Relaxed structures: Fe2Al3Si

In Fe2Al3Si, one Si atom in 4 was replaced by Co or Ni. All runs used one cell of 24 atoms, in which the atoms and the lattice relaxed.

Fe2Al3Si (Fd-3m), relaxed in optPBE-vdW (VASP):
{"group": "Fd-3m", "origin": 2, "cell": {"a": 10.78}, "sites": [["Al", "48f", 0.0759, 0.375, 0.875], ["Fe", "32e", 0.0344, 0.0344, 0.2156], ["Si", "16c", 0, 0, 0]]}

Co substituting for Si in Fe2Al3Si (Fd-3m), 1 in 4, spin-polarized, relaxed in r2SCAN (our DFT code) (doubtful):
{"group": "R-3m", "cell": {"a": 7.62, "c": 18.572}, "sites": [["Al", "18h", 0.0648, 0.5324, 0.8579], ["Al", "18h", 0.0675, 0.5338, 0.6053], ["Co", "3b", 0, 0, 0.5], ["Fe", "6c", 0, 0, 0.2856], ["Fe", "18h", 0.0933, 0.5466, 0.2644], ["Si", "9e", 0, 0.5, 0]]}

Co substituting for Si in Fe2Al3Si (Fd-3m), 1 in 4, spin-polarized, relaxed in PBEsol (our DFT code):
{"group": "R-3m", "cell": {"a": 7.497, "c": 18.625}, "sites": [["Al", "18h", 0.0582, 0.5291, 0.3584], ["Al", "18h", 0.0675, 0.5337, 0.1075], ["Co", "3a", 0, 0, 0], ["Fe", "6c", 0, 0, 0.2141], ["Fe", "18h", 0.0974, 0.5487, 0.764], ["Si", "9d", 0, 0.5, 0.5]]}

Co substituting for Si in Fe2Al3Si (Fd-3m), 1 in 4, spin-polarized, relaxed in optPBE-vdW (VASP):
{"group": "R-3m", "cell": {"a": 7.59, "c": 18.832}, "sites": [["Al", "18h", 0.0578, 0.5289, 0.3584], ["Al", "18h", 0.0682, 0.5341, 0.1074], ["Co", "3a", 0, 0, 0], ["Fe", "6c", 0, 0, 0.2155], ["Fe", "18h", 0.0932, 0.5466, 0.7637], ["Si", "9d", 0, 0.5, 0.5]]}

Co substituting for Si in Fe2Al3Si (Fd-3m), 1 in 4, spin-polarized, relaxed in r2SCAN+rVV10 (our DFT code) (doubtful):
{"group": "R-3m", "cell": {"a": 7.603, "c": 18.527}, "sites": [["Al", "18h", 0.0653, 0.5326, 0.8579], ["Al", "18h", 0.0677, 0.5339, 0.6053], ["Co", "3b", 0, 0, 0.5], ["Fe", "6c", 0, 0, 0.2857], ["Fe", "18h", 0.0936, 0.5468, 0.2644], ["Si", "9e", 0, 0.5, 0]]}

Co substituting for Si in Fe2Al3Si (Fd-3m), 1 in 4, spin-polarized, relaxed in HSE06 (our DFT code) (doubtful):
{"group": "R-3m", "cell": {"a": 7.802, "c": 18.411}, "sites": [["Al", "18h", 0.0618, 0.5309, 0.6032], ["Al", "18h", 0.0682, 0.5341, 0.856], ["Co", "3b", 0, 0, 0.5], ["Fe", "6c", 0, 0, 0.2847], ["Fe", "18h", 0.0898, 0.5449, 0.2648], ["Si", "9e", 0, 0.5, 0]]}

Ni substituting for Si in Fe2Al3Si (Fd-3m), 1 in 4, relaxed in r2SCAN (our DFT code):
{"group": "R-3m", "cell": {"a": 7.512, "c": 18.609}, "sites": [["Al", "18h", 0.0561, 0.5281, 0.3591], ["Al", "18h", 0.0653, 0.5326, 0.1081], ["Fe", "6c", 0, 0, 0.2136], ["Fe", "18h", 0.0965, 0.5483, 0.7641], ["Ni", "3a", 0, 0, 0], ["Si", "9d", 0, 0.5, 0.5]]}

Ni substituting for Si in Fe2Al3Si (Fd-3m), 1 in 4, relaxed in PBEsol (our DFT code):
{"group": "R-3m", "cell": {"a": 7.504, "c": 18.611}, "sites": [["Al", "18h", 0.0573, 0.5286, 0.3587], ["Al", "18h", 0.067, 0.5335, 0.1077], ["Fe", "6c", 0, 0, 0.2138], ["Fe", "18h", 0.0962, 0.5481, 0.7641], ["Ni", "3a", 0, 0, 0], ["Si", "9d", 0, 0.5, 0.5]]}

Ni substituting for Si in Fe2Al3Si (Fd-3m), 1 in 4, relaxed in optPBE-vdW (VASP):
{"group": "R-3m", "cell": {"a": 7.594, "c": 18.812}, "sites": [["Al", "18h", 0.0571, 0.5286, 0.3587], ["Al", "18h", 0.0677, 0.5339, 0.1076], ["Fe", "6c", 0, 0, 0.2149], ["Fe", "18h", 0.0922, 0.5461, 0.7638], ["Ni", "3a", 0, 0, 0], ["Si", "9d", 0, 0.5, 0.5]]}

Ni substituting for Si in Fe2Al3Si (Fd-3m), 1 in 4, relaxed in r2SCAN+rVV10 (our DFT code):
{"group": "R-3m", "cell": {"a": 7.5, "c": 18.574}, "sites": [["Al", "18h", 0.0566, 0.5283, 0.359], ["Al", "18h", 0.0656, 0.5328, 0.108], ["Fe", "6c", 0, 0, 0.2135], ["Fe", "18h", 0.0968, 0.5484, 0.7641], ["Ni", "3a", 0, 0, 0], ["Si", "9d", 0, 0.5, 0.5]]}

Ni substituting for Si in Fe2Al3Si (Fd-3m), 1 in 4, relaxed in HSE06 (our DFT code):
{"group": "R-3m", "cell": {"a": 7.489, "c": 18.538}, "sites": [["Al", "18h", 0.0552, 0.5276, 0.359], ["Al", "18h", 0.0655, 0.5327, 0.1081], ["Fe", "6c", 0, 0, 0.2139], ["Fe", "18h", 0.0969, 0.5484, 0.7644], ["Ni", "3a", 0, 0, 0], ["Si", "9d", 0, 0.5, 0.5]]}
